Ta6PdNi6Ga16 (Fm-3m)

The starting structure is that of Hf6Pd7Ga16 (Fm-3m), with the Pd on one of its sites replaced by Ni, and Hf replaced by Ta.

VASP relaxed the atoms and the lattice in PBE, with PBE PAW potentials (Ni_pv, Ga_d, Pd, Ta_pv), a 520 eV cutoff, Gaussian smearing of 0.1 eV and 4×4×4 k-points along the computed cell's own vectors. The spins are collinear and spin–orbit coupling is left out, so no moment has an orbital part. An atom's moment is the part within a sphere round it, so the atoms' moments needn't add up to the cell's.

Computing times, on virtual CPUs of a shared Intel Xeon server
Method | k-points | Work | Runs | Total CPU time
PBE (VASP) | 4×4×4 | 1 cell of 29 atoms, relaxed | 5 | 6.4 h
A total includes any relaxation, mostly from another method's geometry, and further runs for band edges, spin states, other properties or references, whose cells and meshes can differ.

A machine-learned potential finds that the relaxed structure, once disturbed, distorts and gains about 8 meV per atom or more. The PBE formation energy is against the pure elements, each relaxed by the same method, and has no fitted corrections. In a test on known compounds, such values lay typically 0.05 eV per atom from measured enthalpies, and over 0.18 in one case of ten. It doesn't show whether the crystal is stable against other compounds.

The crystal is cubic (Fm-3m). Its 29-atom cell in POSCAR format:
Ta6PdNi6Ga16
1.0
0 5.9724 5.9724
5.9724 0 5.9724
5.9724 5.9724 0
Ni Ga Pd Ta
6 16 1 6
Direct
0 0 0.5
0.5 0 0.5
0 0.5 0.5
0.5 0.5 0
0 0.5 0
0.5 0 0
0.8778 0.8778 0.3664
0.8778 0.3664 0.8778
0.3664 0.8778 0.8778
0.8778 0.8778 0.8778
0.1222 0.1222 0.6335
0.1222 0.6335 0.1222
0.6335 0.1222 0.1222
0.1222 0.1222 0.1222
0.66 0.66 0.02
0.66 0.02 0.66
0.02 0.66 0.66
0.66 0.66 0.66
0.34 0.34 0.98
0.34 0.98 0.34
0.98 0.34 0.34
0.34 0.34 0.34
0 0 0
0.6851 0.6851 0.3149
0.3149 0.6851 0.3149
0.6851 0.3149 0.3149
0.3149 0.3149 0.6851
0.6851 0.3149 0.6851
0.3149 0.6851 0.6851

Spin moments in μB, in the same order of atoms:
PBE: 0.00 0.00 0.00 0.00 0.00 0.00 0.00 0.00 0.00 0.00 0.00 0.00 0.00 0.00 0.00 0.00 0.00 0.00 0.00 0.00 0.00 0.00 0.00 0.00 0.00 0.00 0.00 0.00 0.00

Net spin moment of the 29-atom cell: PBE gives 0.00 μB
Formation energy: PBE gives −0.228 eV/atom
Volume: PBE gives 14.69 Å³ per atom

In PBE the state given has no atom with a moment of 0.1 μB or more, and no gap or one of under 0.1 eV. Its spins started with sizes of 1.5 μB on Ni. The crystal was first relaxed from a start with parallel spins, and two other patterns of signs were then tried at that geometry. Both ended with much the same moments as the first. An order that wasn't tried may lie lower. The relaxation kept the symmetry of the atoms and their starting spins. Any distortions of under 0.02 Å were then averaged out.